Relaxed structures: PbSe2O5

In PbSe2O5, every Se atom was replaced by S or Te. Each began in the structure of PbSe2O5, and the atoms and the lattice relaxed within its symmetry.

PbSe2O5 (P21/c), relaxed in PBEsol (GPAW):
{"group": "P2_1/c", "cell": {"a": 4.5, "b": 9.451, "c": 12.461, "beta": 111.09}, "sites": [["O", "4e", 0.0009, 0.7321, 0.1523], ["O", "4e", 0.1374, 0.6535, 0.4741], ["O", "4e", 0.3487, 0.5891, 0.0569], ["O", "4e", 0.358, 0.0361, 0.1923], ["O", "4e", 0.3863, 0.1934, 0.6388], ["Pb", "4e", 0.1495, 0.5417, 0.8472], ["Se", "4e", 0.3066, 0.1435, 0.0794], ["Se", "4e", 0.3224, 0.7479, 0.6149]]}

PbSe2O5 (P21/c), relaxed in PBE (SIESTA):
{"group": "P2_1/c", "cell": {"a": 4.538, "b": 9.656, "c": 12.706, "beta": 109.84}, "sites": [["O", "4e", 0.0088, 0.2377, 0.3426], ["O", "4e", 0.1472, 0.6506, 0.4725], ["O", "4e", 0.3264, 0.5836, 0.0596], ["O", "4e", 0.3694, 0.0317, 0.1945], ["O", "4e", 0.3845, 0.1941, 0.6411], ["Pb", "4e", 0.1242, 0.5453, 0.8497], ["Se", "4e", 0.3122, 0.1405, 0.081], ["Se", "4e", 0.3183, 0.7481, 0.617]]}

PbS2O5 (P21/c), relaxed in PBE (SIESTA):
{"group": "P2_1/c", "cell": {"a": 4.526, "b": 9.417, "c": 12.064, "beta": 108.09}, "sites": [["O", "4e", 0.0228, 0.7477, 0.6579], ["O", "4e", 0.0838, 0.6609, 0.4608], ["O", "4e", 0.2996, 0.6002, 0.0543], ["O", "4e", 0.3804, 0.1833, 0.6384], ["O", "4e", 0.3833, 0.0575, 0.1881], ["Pb", "4e", 0.1039, 0.5382, 0.8328], ["S", "4e", 0.2718, 0.7437, 0.5949], ["S", "4e", 0.3279, 0.1637, 0.0882]]}

PbS2O5 (P21/c), held on the lattice of PbSe2O5, relaxed in PBEsol (GPAW):
{"group": "P2_1/c", "cell": {"a": 4.501, "b": 9.451, "c": 12.462, "beta": 111.09}, "sites": [["O", "4e", 0.0318, 0.7275, 0.1427], ["O", "4e", 0.1058, 0.6728, 0.4661], ["O", "4e", 0.3443, 0.0662, 0.1891], ["O", "4e", 0.3473, 0.598, 0.0507], ["O", "4e", 0.3744, 0.1827, 0.6414], ["Pb", "4e", 0.1498, 0.5302, 0.8395], ["S", "4e", 0.2893, 0.7464, 0.093], ["S", "4e", 0.3098, 0.1684, 0.0932]]}
